In2AlNAs2 (Cm)

This crystal was built from In2AlPAs2 (Cm; itself made from InAs by substitution) by replacing P by N.

VASP relaxed the cell in PBE, with PBE PAW potentials (N, Al, As, In_d), a 520 eV cutoff, Gaussian smearing of 0.1 eV. A copy was also relaxed with the machine-learned potential PET-OMAD-S.

Computing times, on virtual CPUs of a shared server
Method | k-points | One run
PBE (VASP) | 10×7×10 | 4.9 min on 2 CPUs
PET-OMAD-S | n/a | under 1 s on 1 CPU
One run is the wall time to compute the 6-atom cell from scratch, at fixed geometry with those k-points, plus any analysis of its bands, orbitals and charges, which differs between methods.

The density of states is a broadened average over interpolated bands, and can be 20% or more from the value at the Fermi level itself.

The crystal is monoclinic (Cm). Its primitive cell in extended XYZ format, in Å:
6
Lattice="0 3.9971 0 -2.3314 0 5.078 6.5327 -1.9985 0.0567" pbc="T T T"
Al 5.573 0 1.364
N 3.732 0 1.709
As 6.418 1.999 0.176
As 0.593 1.999 3.27
In 3.195 1.999 2.746
In 0.209 0 4.927

Property | PBE | PET-OMAD-S
Formation energy (eV/atom) | −0.228 | −0.240
Volume per atom (Å³) | 22.19 | 21.35
Bulk modulus (GPa) | n/a | 76
Density of states at E_F (states/eV per atom) | 0.03 | n/a

It has no band gap in PBE, and the states at the Fermi level are mainly As p.

At 0 K, PET-OMAD-S finds no imaginary vibration in a supercell of 48 atoms.